Relaxed structures: Pd3Pt3Si2

In Pd3Pt3Si2, every Pd atom was replaced by Zn or Ag. Each began in the structure of Pd3Pt3Si2, and the atoms and the lattice relaxed within its symmetry.

Ag3Pt3Si2 (Pmmm), held on the lattice of Pd3Pt3Si2, relaxed in PBEsol (VASP):
{"group": "Pmmm", "cell": {"a": 3.837, "b": 3.885, "c": 7.583}, "sites": [["Ag", "1e", 0, 0.5, 0], ["Ag", "2t", 0.5, 0.5, 0.2463], ["Pt", "1b", 0.5, 0, 0], ["Pt", "1d", 0.5, 0, 0.5], ["Pt", "1g", 0, 0.5, 0.5], ["Si", "2q", 0, 0, 0.2669]]}
